Ti2NbN3 (Pmmn)

This crystal was derived from Ti2NbN3 (Pmmm; itself made from TiN by substitution) by rearranging the Ti and Nb atoms into a pattern of space group Pmmn.

How was it computed?
Structure relaxed by r2SCAN in the program VASP. Relaxed separately: PBEsol (VASP) and the machine-learned potential PET-MAD-S 1.6.

Computing times, on virtual CPUs of a shared Intel Xeon server
Method | k-points | One run
r2SCAN (VASP) | 11×8×4 | not given
r2SCAN (GPAW) | 11×8×4 | 10 min on 8 CPUs
PBEsol (VASP) | 11×8×4 | not given
TPSS (VASP) | 11×8×4 | not given
PET-MAD-S 1.6 | n/a | under 1 s on 1 CPU
One run is the wall time to compute the 12-atom cell from scratch, at fixed geometry with those k-points, plus any analysis of its bands, orbitals and charges, which differs between methods.

The density of states is a broadened average over interpolated bands, and can be 20% or more from the value at the Fermi level itself. The k-mesh alone can make changes of about 3% in the density of states, so its trend here is hardly resolved.

Where are the atoms?
Orthorhombic, Pmmn (No. 59, origin choice 1), with a = 3.025 Å, b = 4.301 Å, c = 9.169 Å
N 2b (0, 1/2, 0.257), 2b (1/2, 0, 0.418), 2b (1/2, 0, 0.097)
Ti 2a (0, 0, 0.581), 2a (0, 0, 0.258)
Nb 2a (0, 0, 0.920)

What does the calculation predict?
Method | Formation energy (eV/atom) | Volume per atom (Å³) | Density of states within 0.4 eV of E_F (states/eV per atom)
r2SCAN | −1.710 | 9.94 | 0.43
PBEsol | −1.713 | 9.72 | 0.43
PET-MAD-S 1.6 | −1.715 | 9.94 | n/a

It has no band gap in r2SCAN, and the states at the Fermi level are mainly Ti d and Nb d.

What is known of its stability?
At 0 K, PET-MAD-S 1.6 finds it unstable against strain. In r2SCAN another ordering, of space group Immm, lies 4 meV/atom lower.